Relaxed structures: CdHgSTe

One point defect at a time was put into CdHgSTe: S vacancy (site 2 of 3); Cd-on-Te antisite (site 3 of 3); Hg vacancy (site 1 of 3). The perfect cell has 36 atoms. Its lattice was held, and the atoms relaxed.

CdHgSTe (P3m1), relaxed in r2SCAN (VASP):
{"group": "P3m1", "cell": {"a": 4.415, "c": 21.679}, "sites": [["Cd", "1a", 0, 0, 0.1634], ["Cd", "1a", 0, 0, 0.4969], ["Cd", "1a", 0, 0, 0.8305], ["Hg", "1b", "1/3", "2/3", 0.3463], ["Hg", "1b", "1/3", "2/3", 0.6792], ["Hg", "1b", "1/3", "2/3", 0.9796], ["S", "1a", 0, 0, 0.3795], ["S", "1a", 0, 0, 0.7129], ["S", "1b", "1/3", "2/3", 0.8617], ["Te", "1a", 0, 0, 0.0329], ["Te", "1b", "1/3", "2/3", 0.2148], ["Te", "1b", "1/3", "2/3", 0.5484]]}

CdHgSTe (P3m1), relaxed in PBEsol (VASP):
{"group": "P3m1", "cell": {"a": 4.371, "c": 21.495}, "sites": [["Cd", "1a", 0, 0, 0.1695], ["Cd", "1a", 0, 0, 0.5033], ["Cd", "1a", 0, 0, 0.8368], ["Hg", "1b", "1/3", "2/3", 0.0205], ["Hg", "1b", "1/3", "2/3", 0.3206], ["Hg", "1b", "1/3", "2/3", 0.6535], ["S", "1a", 0, 0, 0.2872], ["S", "1a", 0, 0, 0.6207], ["S", "1b", "1/3", "2/3", 0.1383], ["Te", "1a", 0, 0, 0.967], ["Te", "1b", "1/3", "2/3", 0.4515], ["Te", "1b", "1/3", "2/3", 0.7851]]}

A neutral S vacancy (site 2 of 3) in CdHgSTe (P3m1), 36-atom cell, relaxed in r2SCAN (VASP):
{"group": "P31m", "cell": {"a": 7.646, "c": 21.679}, "sites": [["Cd", "3c", 0, 0.325, 0.8416], ["Cd", "3c", 0, 0.3314, 0.5036], ["Cd", "3c", 0, 0.4062, 0.1688], ["Hg", "1a", 0, 0, 0.1011], ["Hg", "1a", 0, 0, 0.3169], ["Hg", "1a", 0, 0, 0.6532], ["Hg", "2b", "1/3", "2/3", 0.3219], ["Hg", "2b", "1/3", "2/3", 0.6593], ["Hg", "2b", "1/3", "2/3", 0.9833], ["S", "2b", "1/3", "2/3", 0.1242], ["S", "3c", 0, 0.3351, 0.2821], ["S", "3c", 0, 0.3352, 0.62], ["Te", "1a", 0, 0, 0.4477], ["Te", "1a", 0, 0, 0.7826], ["Te", "2b", "1/3", "2/3", 0.4508], ["Te", "2b", "1/3", "2/3", 0.7898], ["Te", "3c", 0, 0.284, 0.9716]]}

A neutral S vacancy (site 2 of 3) in CdHgSTe (P3m1), 36-atom cell, relaxed in PBEsol (VASP):
{"group": "P31m", "cell": {"a": 7.571, "c": 21.495}, "sites": [["Cd", "3c", 0, 0.3242, 0.8427], ["Cd", "3c", 0, 0.3327, 0.5038], ["Cd", "3c", 0, 0.3938, 0.1667], ["Hg", "1a", 0, 0, 0.0962], ["Hg", "1a", 0, 0, 0.3168], ["Hg", "1a", 0, 0, 0.6522], ["Hg", "2b", "1/3", "2/3", 0.3199], ["Hg", "2b", "1/3", "2/3", 0.6592], ["Hg", "2b", "1/3", "2/3", 0.9876], ["S", "2b", "1/3", "2/3", 0.1229], ["S", "3c", 0, 0.3342, 0.2814], ["S", "3c", 0, 0.3356, 0.6209], ["Te", "1a", 0, 0, 0.4482], ["Te", "1a", 0, 0, 0.7829], ["Te", "2b", "1/3", "2/3", 0.4499], ["Te", "2b", "1/3", "2/3", 0.7911], ["Te", "3c", 0, 0.2787, 0.9733]]}

A neutral Cd-on-Te antisite (site 3 of 3) in CdHgSTe (P3m1), 36-atom cell, spin-polarized, relaxed in r2SCAN (VASP):
{"group": "P31m", "cell": {"a": 7.646, "c": 21.679}, "sites": [["Cd", "1a", 0, 0, 0.7942], ["Cd", "3c", 0, 0.3297, 0.1708], ["Cd", "3c", 0, 0.337, 0.4999], ["Cd", "3c", 0, 0.3593, 0.844], ["Hg", "1a", 0, 0, 0.0199], ["Hg", "1a", 0, 0, 0.3235], ["Hg", "1a", 0, 0, 0.6709], ["Hg", "2b", "1/3", "2/3", 0.0262], ["Hg", "2b", "1/3", "2/3", 0.3185], ["Hg", "2b", "1/3", "2/3", 0.6319], ["S", "1a", 0, 0, 0.1375], ["S", "2b", "1/3", "2/3", 0.1422], ["S", "3c", 0, 0.3313, 0.287], ["S", "3c", 0, 0.3447, 0.6161], ["Te", "1a", 0, 0, 0.452], ["Te", "2b", "1/3", "2/3", 0.4476], ["Te", "2b", "1/3", "2/3", 0.7812], ["Te", "3c", 0, 0.3375, 0.9718]]}

A neutral Cd-on-Te antisite (site 3 of 3) in CdHgSTe (P3m1), 36-atom cell, spin-polarized, relaxed in PBEsol (VASP):
{"group": "P31m", "cell": {"a": 7.571, "c": 21.495}, "sites": [["Cd", "1a", 0, 0, 0.7911], ["Cd", "3c", 0, 0.3302, 0.1709], ["Cd", "3c", 0, 0.3368, 0.5009], ["Cd", "3c", 0, 0.3567, 0.843], ["Hg", "1a", 0, 0, 0.0203], ["Hg", "1a", 0, 0, 0.323], ["Hg", "1a", 0, 0, 0.667], ["Hg", "2b", "1/3", "2/3", 0.0256], ["Hg", "2b", "1/3", "2/3", 0.3186], ["Hg", "2b", "1/3", "2/3", 0.6355], ["S", "1a", 0, 0, 0.1377], ["S", "2b", "1/3", "2/3", 0.1417], ["S", "3c", 0, 0.3316, 0.2874], ["S", "3c", 0, 0.3416, 0.6175], ["Te", "1a", 0, 0, 0.4522], ["Te", "2b", "1/3", "2/3", 0.4484], ["Te", "2b", "1/3", "2/3", 0.7798], ["Te", "3c", 0, 0.3368, 0.9708]]}

A neutral Hg vacancy (site 1 of 3) in CdHgSTe (P3m1), 36-atom cell, spin-polarized, relaxed in r2SCAN (VASP):
{"group": "P31m", "cell": {"a": 7.646, "c": 21.679}, "sites": [["Cd", "3c", 0, 0.3247, 0.1629], ["Cd", "3c", 0, 0.3297, 0.8453], ["Cd", "3c", 0, 0.3311, 0.5045], ["Hg", "1a", 0, 0, 0.3099], ["Hg", "1a", 0, 0, 0.6559], ["Hg", "2b", "1/3", "2/3", 0.0129], ["Hg", "2b", "1/3", "2/3", 0.3157], ["Hg", "2b", "1/3", "2/3", 0.6592], ["S", "1a", 0, 0, 0.1354], ["S", "2b", "1/3", "2/3", 0.134], ["S", "3c", 0, 0.3346, 0.6223], ["S", "3c", 0, 0.3358, 0.2843], ["Te", "1a", 0, 0, 0.4486], ["Te", "1a", 0, 0, 0.7865], ["Te", "2b", "1/3", "2/3", 0.4507], ["Te", "2b", "1/3", "2/3", 0.7909], ["Te", "3c", 0, 0.2873, 0.9735]]}

A neutral Hg vacancy (site 1 of 3) in CdHgSTe (P3m1), 36-atom cell, spin-polarized, relaxed in PBEsol (VASP):
{"group": "P31m", "cell": {"a": 7.571, "c": 21.495}, "sites": [["Cd", "3c", 0, 0.3224, 0.1625], ["Cd", "3c", 0, 0.3278, 0.8466], ["Cd", "3c", 0, 0.3339, 0.5047], ["Hg", "1a", 0, 0, 0.3134], ["Hg", "1a", 0, 0, 0.6542], ["Hg", "2b", "1/3", "2/3", 0.0129], ["Hg", "2b", "1/3", "2/3", 0.3142], ["Hg", "2b", "1/3", "2/3", 0.6593], ["S", "1a", 0, 0, 0.1301], ["S", "2b", "1/3", "2/3", 0.1339], ["S", "3c", 0, 0.3341, 0.2838], ["S", "3c", 0, 0.3353, 0.6226], ["Te", "1a", 0, 0, 0.4497], ["Te", "1a", 0, 0, 0.7858], ["Te", "2b", "1/3", "2/3", 0.4495], ["Te", "2b", "1/3", "2/3", 0.7918], ["Te", "3c", 0, 0.2796, 0.9748]]}
